Relaxed structures: CrMnRh4Al2

In CrMnRh4Al2, every Rh atom was replaced by Co or Pt. Each began in the structure of CrMnRh4Al2, and the atoms and the lattice relaxed within its symmetry.

CrMnRh4Al2 (P4/mmm), spin-polarized, relaxed in WC (GPAW):
{"group": "P4/mmm", "cell": {"a": 4.226, "c": 6.019}, "sites": [["Al", "1b", 0, 0, 0.5], ["Al", "1c", 0.5, 0.5, 0], ["Cr", "1a", 0, 0, 0], ["Mn", "1d", 0.5, 0.5, 0.5], ["Rh", "4i", 0, 0.5, 0.2477]]}

CrMnRh4Al2 (P4/mmm), spin-polarized, relaxed in OFR2 (VASP):
{"group": "P4/mmm", "cell": {"a": 4.209, "c": 6.01}, "sites": [["Al", "1b", 0, 0, 0.5], ["Al", "1c", 0.5, 0.5, 0], ["Cr", "1a", 0, 0, 0], ["Mn", "1d", 0.5, 0.5, 0.5], ["Rh", "4i", 0, 0.5, 0.2467]]}

CrMnRh4Al2 (P4/mmm), spin-polarized, relaxed in HSE06 (our DFT code):
{"group": "P4/mmm", "cell": {"a": 4.242, "c": 6.03}, "sites": [["Al", "1b", 0, 0, 0.5], ["Al", "1c", 0.5, 0.5, 0], ["Cr", "1a", 0, 0, 0], ["Mn", "1d", 0.5, 0.5, 0.5], ["Rh", "4i", 0, 0.5, 0.2447]]}

CrMnCo4Al2 (P4/mmm), spin-polarized, relaxed in r2SCAN (our DFT code):
{"group": "P4/mmm", "cell": {"a": 3.99, "c": 5.71}, "sites": [["Al", "1b", 0, 0, 0.5], ["Al", "1c", 0.5, 0.5, 0], ["Co", "4i", 0, 0.5, 0.2468], ["Cr", "1a", 0, 0, 0], ["Mn", "1d", 0.5, 0.5, 0.5]]}

CrMnPt4Al2 (P4/mmm), spin-polarized, not the ground state, relaxed in WC (GPAW):
{"group": "P4/mmm", "cell": {"a": 3.99, "c": 7.201}, "sites": [["Al", "1b", 0, 0, 0.5], ["Al", "1c", 0.5, 0.5, 0], ["Cr", "1a", 0, 0, 0], ["Mn", "1d", 0.5, 0.5, 0.5], ["Pt", "4i", 0, 0.5, 0.2506]]}

CrMnPt4Al2 (P4/mmm), spin-polarized, not the ground state, relaxed in OFR2 (VASP):
{"group": "P4/mmm", "cell": {"a": 4.002, "c": 7.142}, "sites": [["Al", "1b", 0, 0, 0.5], ["Al", "1c", 0.5, 0.5, 0], ["Cr", "1a", 0, 0, 0], ["Mn", "1d", 0.5, 0.5, 0.5], ["Pt", "4i", 0, 0.5, 0.251]]}

CrMnPt4Al2 (P4/mmm), spin-polarized, not the ground state, relaxed in r2SCAN (our DFT code):
{"group": "P4/mmm", "cell": {"a": 4.056, "c": 7.084}, "sites": [["Al", "1b", 0, 0, 0.5], ["Al", "1c", 0.5, 0.5, 0], ["Cr", "1a", 0, 0, 0], ["Mn", "1d", 0.5, 0.5, 0.5], ["Pt", "4i", 0, 0.5, 0.252]]}

CrMnPt4Al2 (P4/mmm), spin-polarized, not the ground state, relaxed in HSE06 (our DFT code):
{"group": "P4/mmm", "cell": {"a": 4.077, "c": 7.066}, "sites": [["Al", "1b", 0, 0, 0.5], ["Al", "1c", 0.5, 0.5, 0], ["Cr", "1a", 0, 0, 0], ["Mn", "1d", 0.5, 0.5, 0.5], ["Pt", "4i", 0, 0.5, 0.2526]]}

CrMnPt4Al2 (P4/mmm), held on the lattice of CrMnRh4Al2, spin-polarized, relaxed in PBEsol (VASP) (doubtful):
{"group": "P4/mmm", "cell": {"a": 4.205, "c": 5.999}, "sites": [["Al", "1b", 0, 0, 0.5], ["Al", "1c", 0.5, 0.5, 0], ["Cr", "1a", 0, 0, 0], ["Mn", "1d", 0.5, 0.5, 0.5], ["Pt", "4i", 0, 0.5, 0.2497]]}

CrMnPt4Al2 (P4/mmm), held on the lattice of CrMnRh4Al2, spin-polarized, relaxed in r2SCAN (our DFT code) (doubtful):
{"group": "P4/mmm", "cell": {"a": 4.232, "c": 6.031}, "sites": [["Al", "1b", 0, 0, 0.5], ["Al", "1c", 0.5, 0.5, 0], ["Cr", "1a", 0, 0, 0], ["Mn", "1d", 0.5, 0.5, 0.5], ["Pt", "4i", 0, 0.5, 0.2502]]}

CrMnPt4Al2 (P4/mmm), held on the lattice of CrMnRh4Al2, spin-polarized, relaxed in HSE06 (our DFT code):
{"group": "P4/mmm", "cell": {"a": 4.242, "c": 6.03}, "sites": [["Al", "1b", 0, 0, 0.5], ["Al", "1c", 0.5, 0.5, 0], ["Cr", "1a", 0, 0, 0], ["Mn", "1d", 0.5, 0.5, 0.5], ["Pt", "4i", 0, 0.5, 0.2505]]}
